Relaxed structures: Ga2Al3

Films of Ga2Al3 with (010) faces were cut to different thicknesses. Each has the bulk's composition, and bare surfaces. The in-plane lattice was held at the bulk's, and all atoms relaxed.

Ga2Al3 (Immm), relaxed in PBEsol (GPAW):
{"group": "Immm", "cell": {"a": 2.894, "b": 4.127, "c": 14.044}, "sites": [["Al", "2c", 0, 0, 0.5], ["Al", "4i", 0, 0, 0.0994], ["Ga", "4i", 0, 0, 0.3012]]}

The (010) surface of Ga2Al3 (Immm), 4.1 Å film, relaxed in PBEsol (GPAW):
10
Lattice="14.0466 0 0 0 2.8941 0 0 0 15.0624" pbc="T T F"
Ga 2.82 1.447 6.399
Ga 11.227 1.447 6.399
Al 0 1.447 6.615
Al 5.556 1.447 6.565
Al 8.491 1.447 6.565
Al 7.023 0 8.448
Al 1.467 0 8.497
Al 12.579 0 8.497
Ga 4.203 0 8.664
Ga 9.843 0 8.664

The (010) surface of Ga2Al3 (Immm), 6.2 Å film, relaxed in PBEsol (GPAW):
15
Lattice="14.0466 0 0 0 2.8941 0 0 0 17.1247" pbc="T T F"
Ga 2.805 1.447 6.394
Ga 11.242 1.447 6.394
Al 5.617 1.447 6.49
Al 8.43 1.447 6.49
Al 0 1.447 6.572
Al 1.462 0 8.562
Ga 4.218 0 8.562
Al 7.023 0 8.562
Ga 9.829 0 8.562
Al 12.585 0 8.562
Al 0 1.447 10.552
Al 5.617 1.447 10.635
Al 8.43 1.447 10.635
Ga 2.805 1.447 10.731
Ga 11.242 1.447 10.731

The (010) surface of Ga2Al3 (Immm), 10.3 Å film, relaxed in PBEsol (GPAW):
25
Lattice="14.0466 0 0 0 2.8941 0 0 0 21.2495" pbc="T T F"
Ga 2.806 1.447 6.364
Ga 11.241 1.447 6.364
Al 0 1.447 6.505
Al 5.637 1.447 6.474
Al 8.409 1.447 6.474
Al 1.412 0 8.502
Ga 4.221 0 8.498
Al 7.023 0 8.539
Ga 9.826 0 8.498
Al 12.634 0 8.502
Al 0 1.447 10.625
Ga 2.787 1.447 10.625
Al 5.605 1.447 10.625
Al 8.441 1.447 10.625
Ga 11.26 1.447 10.625
Al 1.412 0 12.747
Al 7.023 0 12.71
Al 12.634 0 12.747
Ga 4.221 0 12.752
Ga 9.826 0 12.752
Al 0 1.447 14.745
Al 5.637 1.447 14.776
Al 8.409 1.447 14.776
Ga 2.806 1.447 14.885
Ga 11.241 1.447 14.885
